Relaxed structures: K4Ta3NbO12

In K4Ta3NbO12, every K atom was replaced by Li, Na or Rb. Each began in the structure of K4Ta3NbO12, and the atoms and the lattice relaxed within its symmetry.

K4Ta3NbO12 (Im-3m), relaxed in LDA (VASP):
{"group": "Im-3m", "cell": {"a": 7.937}, "sites": [["K", "8c", 0.25, 0.25, 0.25], ["Nb", "2a", 0, 0, 0], ["O", "12d", 0, 0.25, 0.5], ["O", "12e", 0, 0, 0.2511], ["Ta", "6b", 0, 0, 0.5]]}

K4Ta3NbO12 (Im-3m), relaxed in vdW-DF2 (VASP):
{"group": "Im-3m", "cell": {"a": 8.156}, "sites": [["K", "8c", 0.25, 0.25, 0.25], ["Nb", "2a", 0, 0, 0], ["O", "12d", 0, 0.25, 0.5], ["O", "12e", 0, 0, 0.25], ["Ta", "6b", 0, 0, 0.5]]}

K4Ta3NbO12 (Im-3m), relaxed in r2SCAN+D3(BJ) (our DFT code):
{"group": "Im-3m", "cell": {"a": 7.964}, "sites": [["K", "8c", 0.25, 0.25, 0.25], ["Nb", "2a", 0, 0, 0], ["O", "12d", 0, 0.25, 0.5], ["O", "12e", 0, 0, 0.2502], ["Ta", "6b", 0, 0, 0.5]]}

Li4Ta3NbO12 (Im-3m), unstable to distortion according to a learned potential, relaxed in r2SCAN (our DFT code):
{"group": "Im-3m", "cell": {"a": 7.861}, "sites": [["Li", "8c", 0.25, 0.25, 0.25], ["Nb", "2a", 0, 0, 0], ["O", "12d", 0, 0.25, 0.5], ["O", "12e", 0, 0, 0.2501], ["Ta", "6b", 0, 0, 0.5]]}

Li4Ta3NbO12 (Im-3m), unstable to distortion according to a learned potential, relaxed in PBEsol (our DFT code):
{"group": "Im-3m", "cell": {"a": 7.855}, "sites": [["Li", "8c", 0.25, 0.25, 0.25], ["Nb", "2a", 0, 0, 0], ["O", "12d", 0, 0.25, 0.5], ["O", "12e", 0, 0, 0.2499], ["Ta", "6b", 0, 0, 0.5]]}

Li4Ta3NbO12 (Im-3m), unstable to distortion according to a learned potential, relaxed in LDA (VASP):
{"group": "Im-3m", "cell": {"a": 7.836}, "sites": [["Li", "8c", 0.25, 0.25, 0.25], ["Nb", "2a", 0, 0, 0], ["O", "12d", 0, 0.25, 0.5], ["O", "12e", 0, 0, 0.251], ["Ta", "6b", 0, 0, 0.5]]}

Li4Ta3NbO12 (Im-3m), unstable to distortion according to a learned potential, relaxed in vdW-DF2 (VASP):
{"group": "Im-3m", "cell": {"a": 8.016}, "sites": [["Li", "8c", 0.25, 0.25, 0.25], ["Nb", "2a", 0, 0, 0], ["O", "12d", 0, 0.25, 0.5], ["O", "12e", 0, 0, 0.2498], ["Ta", "6b", 0, 0, 0.5]]}

Na4Ta3NbO12 (Im-3m), unstable to distortion according to a learned potential, relaxed in r2SCAN (our DFT code):
{"group": "Im-3m", "cell": {"a": 7.891}, "sites": [["Na", "8c", 0.25, 0.25, 0.25], ["Nb", "2a", 0, 0, 0], ["O", "12d", 0, 0.25, 0.5], ["O", "12e", 0, 0, 0.2501], ["Ta", "6b", 0, 0, 0.5]]}

Na4Ta3NbO12 (Im-3m), unstable to distortion according to a learned potential, relaxed in PBEsol (our DFT code):
{"group": "Im-3m", "cell": {"a": 7.89}, "sites": [["Na", "8c", 0.25, 0.25, 0.25], ["Nb", "2a", 0, 0, 0], ["O", "12d", 0, 0.25, 0.5], ["O", "12e", 0, 0, 0.2499], ["Ta", "6b", 0, 0, 0.5]]}

Na4Ta3NbO12 (Im-3m), unstable to distortion according to a learned potential, relaxed in LDA (VASP):
{"group": "Im-3m", "cell": {"a": 7.862}, "sites": [["Na", "8c", 0.25, 0.25, 0.25], ["Nb", "2a", 0, 0, 0], ["O", "12d", 0, 0.25, 0.5], ["O", "12e", 0, 0, 0.251], ["Ta", "6b", 0, 0, 0.5]]}

Na4Ta3NbO12 (Im-3m), unstable to distortion according to a learned potential, relaxed in vdW-DF2 (VASP):
{"group": "Im-3m", "cell": {"a": 8.051}, "sites": [["Na", "8c", 0.25, 0.25, 0.25], ["Nb", "2a", 0, 0, 0], ["O", "12d", 0, 0.25, 0.5], ["O", "12e", 0, 0, 0.2498], ["Ta", "6b", 0, 0, 0.5]]}

Rb4Ta3NbO12 (Im-3m), unstable to distortion according to a learned potential, relaxed in r2SCAN (our DFT code):
{"group": "Im-3m", "cell": {"a": 8.069}, "sites": [["Nb", "2a", 0, 0, 0], ["O", "12d", 0, 0.25, 0.5], ["O", "12e", 0, 0, 0.2503], ["Rb", "8c", 0.25, 0.25, 0.25], ["Ta", "6b", 0, 0, 0.5]]}

Rb4Ta3NbO12 (Im-3m), unstable to distortion according to a learned potential, relaxed in LDA (VASP):
{"group": "Im-3m", "cell": {"a": 8.013}, "sites": [["Nb", "2a", 0, 0, 0], ["O", "12d", 0, 0.25, 0.5], ["O", "12e", 0, 0, 0.2512], ["Rb", "8c", 0.25, 0.25, 0.25], ["Ta", "6b", 0, 0, 0.5]]}

Rb4Ta3NbO12 (Im-3m), unstable to distortion according to a learned potential, relaxed in vdW-DF2 (VASP):
{"group": "Im-3m", "cell": {"a": 8.255}, "sites": [["Nb", "2a", 0, 0, 0], ["O", "12d", 0, 0.25, 0.5], ["O", "12e", 0, 0, 0.2501], ["Rb", "8c", 0.25, 0.25, 0.25], ["Ta", "6b", 0, 0, 0.5]]}

Rb4Ta3NbO12 (Im-3m), unstable to distortion according to a learned potential, relaxed in r2SCAN+D3(BJ) (our DFT code):
{"group": "Im-3m", "cell": {"a": 8.05}, "sites": [["Nb", "2a", 0, 0, 0], ["O", "12d", 0, 0.25, 0.5], ["O", "12e", 0, 0, 0.2503], ["Rb", "8c", 0.25, 0.25, 0.25], ["Ta", "6b", 0, 0, 0.5]]}

Rb4Ta3NbO12 (Im-3m), held on the lattice of K4Ta3NbO12, relaxed in r2SCAN (our DFT code):
{"group": "Im-3m", "cell": {"a": 7.983}, "sites": [["Nb", "2a", 0, 0, 0], ["O", "12d", 0, 0.25, 0.5], ["O", "12e", 0, 0, 0.2502], ["Rb", "8c", 0.25, 0.25, 0.25], ["Ta", "6b", 0, 0, 0.5]]}

Rb4Ta3NbO12 (Im-3m), held on the lattice of K4Ta3NbO12, relaxed in PBEsol (our DFT code):
{"group": "Im-3m", "cell": {"a": 7.971}, "sites": [["Nb", "2a", 0, 0, 0], ["O", "12d", 0, 0.25, 0.5], ["O", "12e", 0, 0, 0.25], ["Rb", "8c", 0.25, 0.25, 0.25], ["Ta", "6b", 0, 0, 0.5]]}

Rb4Ta3NbO12 (Im-3m), held on the lattice of K4Ta3NbO12, relaxed in LDA (VASP):
{"group": "Im-3m", "cell": {"a": 7.937}, "sites": [["Nb", "2a", 0, 0, 0], ["O", "12d", 0, 0.25, 0.5], ["O", "12e", 0, 0, 0.2511], ["Rb", "8c", 0.25, 0.25, 0.25], ["Ta", "6b", 0, 0, 0.5]]}

Rb4Ta3NbO12 (Im-3m), held on the lattice of K4Ta3NbO12, relaxed in vdW-DF2 (VASP):
{"group": "Im-3m", "cell": {"a": 8.157}, "sites": [["Nb", "2a", 0, 0, 0], ["O", "12d", 0, 0.25, 0.5], ["O", "12e", 0, 0, 0.25], ["Rb", "8c", 0.25, 0.25, 0.25], ["Ta", "6b", 0, 0, 0.5]]}
